Relaxed structures: Ti2TaNbAl12

A uniaxial stress strained Ti2TaNbAl12 along [100]. Positive strain is tensile. Indices refer to the conventional cell of the ordered crystal (Pmmm). On the tetragonal axes of the simpler crystal in which Nb and Ta aren't told apart, [100] is of the type <100>. The atoms and the rest of the lattice relaxed, so that the only stress is the imposed one.

Ti2TaNbAl12 (Pmmm), -2% uniaxial strain along [100], relaxed in r2SCAN (VASP):
{"group": "Pmmm", "cell": {"a": 3.747, "b": 7.707, "c": 8.589}, "sites": [["Al", "1c", 0, 0, 0.5], ["Al", "1g", 0, 0.5, 0.5], ["Al", "2o", 0.5, 0.2507, 0], ["Al", "2s", 0.5, 0, 0.2509], ["Al", "2t", 0.5, 0.5, 0.2516], ["Al", "4u", 0, 0.2496, 0.2516], ["Nb", "1e", 0, 0.5, 0], ["Ta", "1a", 0, 0, 0], ["Ti", "2p", 0.5, 0.2498, 0.5]]}

Ti2TaNbAl12 (Pmmm), -2% uniaxial strain along [100], relaxed in PBEsol (VASP):
{"group": "Pmmm", "cell": {"a": 3.742, "b": 7.7, "c": 8.584}, "sites": [["Al", "1c", 0, 0, 0.5], ["Al", "1g", 0, 0.5, 0.5], ["Al", "2o", 0.5, 0.2508, 0], ["Al", "2s", 0.5, 0, 0.2511], ["Al", "2t", 0.5, 0.5, 0.2516], ["Al", "4u", 0, 0.2497, 0.2519], ["Nb", "1e", 0, 0.5, 0], ["Ta", "1a", 0, 0, 0], ["Ti", "2p", 0.5, 0.2498, 0.5]]}

Ti2TaNbAl12 (Pmmm), -1% uniaxial strain along [100], relaxed in r2SCAN (VASP):
{"group": "Pmmm", "cell": {"a": 3.785, "b": 7.676, "c": 8.576}, "sites": [["Al", "1c", 0, 0, 0.5], ["Al", "1g", 0, 0.5, 0.5], ["Al", "2o", 0.5, 0.2507, 0], ["Al", "2s", 0.5, 0, 0.2509], ["Al", "2t", 0.5, 0.5, 0.2517], ["Al", "4u", 0, 0.2497, 0.2515], ["Nb", "1e", 0, 0.5, 0], ["Ta", "1a", 0, 0, 0], ["Ti", "2p", 0.5, 0.2497, 0.5]]}

Ti2TaNbAl12 (Pmmm), -1% uniaxial strain along [100], relaxed in PBEsol (VASP):
{"group": "Pmmm", "cell": {"a": 3.78, "b": 7.667, "c": 8.571}, "sites": [["Al", "1c", 0, 0, 0.5], ["Al", "1g", 0, 0.5, 0.5], ["Al", "2o", 0.5, 0.2508, 0], ["Al", "2s", 0.5, 0, 0.2512], ["Al", "2t", 0.5, 0.5, 0.2518], ["Al", "4u", 0, 0.2497, 0.2518], ["Nb", "1e", 0, 0.5, 0], ["Ta", "1a", 0, 0, 0], ["Ti", "2p", 0.5, 0.2498, 0.5]]}

Ti2TaNbAl12 (Pmmm), +1% uniaxial strain along [100], relaxed in r2SCAN (VASP):
{"group": "Pmmm", "cell": {"a": 3.862, "b": 7.619, "c": 8.555}, "sites": [["Al", "1c", 0, 0, 0.5], ["Al", "1g", 0, 0.5, 0.5], ["Al", "2o", 0.5, 0.2506, 0], ["Al", "2s", 0.5, 0, 0.251], ["Al", "2t", 0.5, 0.5, 0.2519], ["Al", "4u", 0, 0.2497, 0.2513], ["Nb", "1e", 0, 0.5, 0], ["Ta", "1a", 0, 0, 0], ["Ti", "2p", 0.5, 0.2497, 0.5]]}

Ti2TaNbAl12 (Pmmm), +1% uniaxial strain along [100], relaxed in PBEsol (VASP):
{"group": "Pmmm", "cell": {"a": 3.857, "b": 7.607, "c": 8.551}, "sites": [["Al", "1c", 0, 0, 0.5], ["Al", "1g", 0, 0.5, 0.5], ["Al", "2o", 0.5, 0.2507, 0], ["Al", "2s", 0.5, 0, 0.2513], ["Al", "2t", 0.5, 0.5, 0.2521], ["Al", "4u", 0, 0.2498, 0.2514], ["Nb", "1e", 0, 0.5, 0], ["Ta", "1a", 0, 0, 0], ["Ti", "2p", 0.5, 0.2497, 0.5]]}

Ti2TaNbAl12 (Pmmm), +2% uniaxial strain along [100], relaxed in r2SCAN (VASP):
{"group": "Pmmm", "cell": {"a": 3.9, "b": 7.591, "c": 8.548}, "sites": [["Al", "1c", 0, 0, 0.5], ["Al", "1g", 0, 0.5, 0.5], ["Al", "2o", 0.5, 0.2506, 0], ["Al", "2s", 0.5, 0, 0.2511], ["Al", "2t", 0.5, 0.5, 0.252], ["Al", "4u", 0, 0.2497, 0.2511], ["Nb", "1e", 0, 0.5, 0], ["Ta", "1a", 0, 0, 0], ["Ti", "2p", 0.5, 0.2497, 0.5]]}

Ti2TaNbAl12 (Pmmm), +2% uniaxial strain along [100], relaxed in PBEsol (VASP):
{"group": "Pmmm", "cell": {"a": 3.895, "b": 7.577, "c": 8.544}, "sites": [["Al", "1c", 0, 0, 0.5], ["Al", "1g", 0, 0.5, 0.5], ["Al", "2o", 0.5, 0.2507, 0], ["Al", "2s", 0.5, 0, 0.2514], ["Al", "2t", 0.5, 0.5, 0.2522], ["Al", "4u", 0, 0.2498, 0.2513], ["Nb", "1e", 0, 0.5, 0], ["Ta", "1a", 0, 0, 0], ["Ti", "2p", 0.5, 0.2497, 0.5]]}

Ti2TaNbAl12 (Pmmm), +2% uniaxial strain along [100], other dimensions held, relaxed in r2SCAN (VASP):
{"group": "Pmmm", "cell": {"a": 3.9, "b": 7.646, "c": 8.567}, "sites": [["Al", "1c", 0, 0, 0.5], ["Al", "1g", 0, 0.5, 0.5], ["Al", "2o", 0.5, 0.2505, 0], ["Al", "2s", 0.5, 0, 0.2509], ["Al", "2t", 0.5, 0.5, 0.2518], ["Al", "4u", 0, 0.2497, 0.2511], ["Nb", "1e", 0, 0.5, 0], ["Ta", "1a", 0, 0, 0], ["Ti", "2p", 0.5, 0.2497, 0.5]]}

Ti2TaNbAl12 (Pmmm), +2% uniaxial strain along [100], other dimensions held, relaxed in PBEsol (VASP):
{"group": "Pmmm", "cell": {"a": 3.895, "b": 7.637, "c": 8.56}, "sites": [["Al", "1c", 0, 0, 0.5], ["Al", "1g", 0, 0.5, 0.5], ["Al", "2o", 0.5, 0.2507, 0], ["Al", "2s", 0.5, 0, 0.2513], ["Al", "2t", 0.5, 0.5, 0.252], ["Al", "4u", 0, 0.2498, 0.2512], ["Nb", "1e", 0, 0.5, 0], ["Ta", "1a", 0, 0, 0], ["Ti", "2p", 0.5, 0.2497, 0.5]]}
